WCuAl (Imma)

WCuAl was built from RuCuAl (Ima2; itself made from Al2Cu by substitution) by replacing Ru by Pt, then replacing Pt by W.

Method
r2SCAN: meta-GGA DFT (VASP), gave the structure
PET-OMAD-S: machine-learned potential, relaxed for itself

Computing times, on virtual CPUs of a shared Intel Xeon server
Method | k-points | One run
r2SCAN (VASP) | 10×10×10 | 4.2 min on 6 CPUs
PET-OMAD-S | n/a | under 1 s on 1 CPU
One run is the wall time to compute the 6-atom cell from scratch, at fixed geometry with those k-points, plus any analysis of its bands, orbitals and charges, which differs between methods.

The density of states is a broadened average over interpolated bands, and can be 20% or more from the value at the Fermi level itself.

Structure
The crystal is orthorhombic (Imma). Its primitive cell in fractional coordinates:
a, b, c = 4.825, 4.825, 4.825 Å; α, β, γ = 120.71°, 91.02°, 118.14°
Al 0.1667 0.6667 0
Al 0.6667 0.1667 0
Cu 0.1667 0.1667 0
Cu 0.1667 0.6667 0.5
W 0.7876 0.9167 0.3709
W 0.5457 0.4167 0.6291

Properties
Formation energy (eV/atom): r2SCAN gives −0.126, PET-OMAD-S gives −0.084
Volume per atom (Å³): r2SCAN gives 13.34, PET-OMAD-S gives 13.23
Bulk modulus (GPa): PET-OMAD-S gives 199
Density of states at E_F (states/eV per atom): r2SCAN gives 0.28

It has no band gap in r2SCAN, and the states at the Fermi level are mainly W d and Cu d. The force field EAM disagrees on the volume per atom, giving 14.61 Å³.

Stability
At 0 K, PET-OMAD-S finds no imaginary vibration in a supercell of 48 atoms.